Relaxed structures: Ti2TaSb

Films of Ti2TaSb with (110) faces were cut to different thicknesses. Each has the bulk's composition, and bare surfaces. Indices refer to the conventional cell of the ordered crystal (P4/mmm). The in-plane lattice was held at the bulk's, and all atoms relaxed.

Ti2TaSb (P4/mmm), relaxed in PBEsol (VASP):
{"group": "P4/mmm", "cell": {"a": 3.433, "c": 5.948}, "sites": [["Sb", "1d", 0.5, 0.5, 0.5], ["Ta", "1c", 0.5, 0.5, 0], ["Ti", "2g", 0, 0, 0.2451]]}

The (110) surface of Ti2TaSb (P4/mmm), 4.9 Å film, relaxed in r2SCAN (VASP):
8
Lattice="5.9993 0 0 0 4.9026 0 0 0 15.4272" pbc="T T F"
Sb 3 0 6.064
Ta 0 0 6.525
Ti 1.497 2.451 6.752
Ti 4.503 2.451 6.752
Ti 1.497 0 8.675
Ti 4.503 0 8.675
Ta 0 2.451 8.902
Sb 3 2.451 9.364

The (110) surface of Ti2TaSb (P4/mmm), 4.9 Å film, relaxed in PBEsol (VASP):
8
Lattice="5.9484 0 0 0 4.8547 0 0 0 15.4272" pbc="T T F"
Sb 2.974 0 6.064
Ta 0 0 6.529
Ti 1.503 2.427 6.778
Ti 4.445 2.427 6.778
Ti 1.503 0 8.649
Ti 4.445 0 8.649
Ta 0 2.427 8.898
Sb 2.974 2.427 9.363

The (110) surface of Ti2TaSb (P4/mmm), 7.3 Å film, relaxed in r2SCAN (VASP):
12
Lattice="5.9993 0 0 0 4.9026 0 0 0 17.8544" pbc="T T F"
Sb 3 0 6.1
Ta 0 0 6.642
Ti 1.423 2.451 6.571
Ti 4.576 2.451 6.571
Ti 1.491 0 8.927
Ti 4.508 0 8.927
Ta 0 2.451 8.927
Sb 3 2.451 8.927
Ta 0 0 11.213
Ti 1.423 2.451 11.284
Ti 4.576 2.451 11.284
Sb 3 0 11.754

The (110) surface of Ti2TaSb (P4/mmm), 7.3 Å film, relaxed in PBEsol (VASP):
12
Lattice="5.9484 0 0 0 4.8547 0 0 0 17.8544" pbc="T T F"
Sb 2.974 0 6.137
Ti 1.416 2.427 6.599
Ti 4.533 2.427 6.599
Ta 0 0 6.663
Ti 1.476 0 8.927
Ti 4.472 0 8.927
Ta 0 2.427 8.927
Sb 2.974 2.427 8.927
Ta 0 0 11.192
Ti 1.416 2.427 11.256
Ti 4.533 2.427 11.256
Sb 2.974 0 11.718

The (110) surface of Ti2TaSb (P4/mmm), 9.7 Å film, relaxed in r2SCAN (VASP):
16
Lattice="5.9993 0 0 0 4.9026 0 0 0 20.2815" pbc="T T F"
Sb 3 0 6.078
Ta 0 0 6.63
Ti 1.42 2.451 6.572
Ti 4.58 2.451 6.572
Ti 1.493 0 8.876
Ti 4.506 0 8.876
Sb 3 2.451 8.926
Ta 0 2.451 8.961
Ta 0 0 11.321
Sb 3 0 11.356
Ti 1.493 2.451 11.405
Ti 4.506 2.451 11.405
Ti 1.42 0 13.71
Ti 4.58 0 13.71
Ta 0 2.451 13.651
Sb 3 2.451 14.203

The (110) surface of Ti2TaSb (P4/mmm), 9.7 Å film, relaxed in PBEsol (VASP):
16
Lattice="5.9484 0 0 0 4.8547 0 0 0 20.2815" pbc="T T F"
Sb 2.974 0 6.128
Ti 1.413 2.427 6.612
Ti 4.536 2.427 6.612
Ta 0 0 6.663
Ti 1.478 0 8.887
Ti 4.471 0 8.887
Sb 2.974 2.427 8.939
Ta 0 2.427 8.976
Ta 0 0 11.306
Sb 2.974 0 11.342
Ti 1.478 2.427 11.394
Ti 4.471 2.427 11.394
Ta 0 2.427 13.619
Ti 1.413 0 13.669
Ti 4.536 0 13.669
Sb 2.974 2.427 14.153
